Orthorhombic MnCo2Ni5 from first principles

The starting structure is a calculated one from the Alexandria database (agm005843809).

Method
r2SCAN: meta-GGA DFT (VASP), gave the structure
PBEsol: plane-wave DFT (VASP), relaxed for itself
MACE-MPA-0: machine-learned potential, relaxed for itself

Computing times, on virtual CPUs of a shared Intel Xeon server
Method | k-points | One run
r2SCAN (VASP) | 10×10×10 | not given
r2SCAN (GPAW) | 10×10×10 | 43 min on 8 CPUs
PBEsol (VASP) | 10×10×10 | not given
MGGAC (VASP) | 10×10×10 | not given
MACE-MPA-0 | n/a | under 1 s on 1 CPU
PBEsol+DMFT (w2dynamics) | 8×8×8 | not given
One run is the wall time to compute the 8-atom cell from scratch, at fixed geometry with those k-points, plus any analysis of its bands, orbitals and charges, which differs between methods. DMFT's k-points and times are for primitive cells, which can have fewer atoms, and one run covers its bands and all the iterations of its loop.

r2SCAN tends to overstate a metal's moments. The formation energy's elemental references include antiferromagnetic fcc Mn. The density of states is a broadened average over interpolated bands, and can be 20% or more from the value at the Fermi level itself. Bulk MnCo2Ni5 was computed with parallel spins. At its relaxed geometry under PBEsol, the lower of two antiparallel starts ends about 55 meV per magnetic atom higher, and no other order was tried.

Structure
The crystal is orthorhombic (Fmm2). Its primitive cell in fractional coordinates:
a, b, c = 5.961, 5, 4.77 Å; α, β, γ = 75.14°, 54.18°, 50.67°
Mn 0.0016 0.0016 0.9984
Co 0.9078 0.4255 0.5745
Co 0.4255 0.9078 0.0922
Ni 0.5003 0.5003 0.4997
Ni 0.4162 0.4162 0.0838
Ni 0.9162 0.9162 0.5838
Ni 0.4986 0.0038 0.5014
Ni 0.0038 0.4986 0.9962

Stability
At 0 K, MACE-MPA-0 finds no imaginary vibration in a supercell of 64 atoms.

Properties
Property | r2SCAN | PBEsol | MACE-MPA-0
Formation energy (eV/atom) | −0.077 | −0.008 | −0.027
Spin moment per atom (μB) | 1.37 | 1.22 | n/a
Volume per atom (Å³) | 10.96 | 10.64 | 11.17
Bulk modulus (GPa) | n/a | n/a | 186
Density of states within 0.4 eV of E_F (states/eV per atom) | 0.82 | 1.16 | n/a

It has no band gap in r2SCAN, and the states at the Fermi level are mainly Ni d and Co d. Dynamical mean-field theory (PBEsol+DMFT in w2dynamics; U = 7.3 eV and J = 0.88 eV on Co d; U = 6 eV and J = 0.76 eV on Mn d; U = 8.5 eV and J = 0.93 eV on Ni d) describes the paramagnet at 600 K. Such results depend on U and J. The paramagnet is a metal whose carriers scatter off the localised d electrons of Mn, so no mass enhancement is given. It has unscreened d moments of up to 3.5 μB.